Relaxed structures: SrCaCu2Se4

In SrCaCu2Se4, every Sr atom was replaced by Ba or Pb. Each began in the structure of SrCaCu2Se4, and the atoms and the lattice relaxed within its symmetry.

SrCaCu2Se4 (P4/mmm), relaxed in PBE (VASP):
{"group": "P4/mmm", "cell": {"a": 4.894, "c": 8.165}, "sites": [["Ca", "1d", 0.5, 0.5, 0.5], ["Cu", "2g", 0, 0, 0.2883], ["Se", "4i", 0, 0.5, 0.2608], ["Sr", "1c", 0.5, 0.5, 0]]}

BaCaCu2Se4 (P4/mmm), held on the lattice of SrCaCu2Se4, relaxed in PBE (VASP):
{"group": "P4/mmm", "cell": {"a": 4.893, "c": 8.166}, "sites": [["Ba", "1c", 0.5, 0.5, 0], ["Ca", "1d", 0.5, 0.5, 0.5], ["Cu", "2g", 0, 0, 0.3007], ["Se", "4i", 0, 0.5, 0.2721]]}
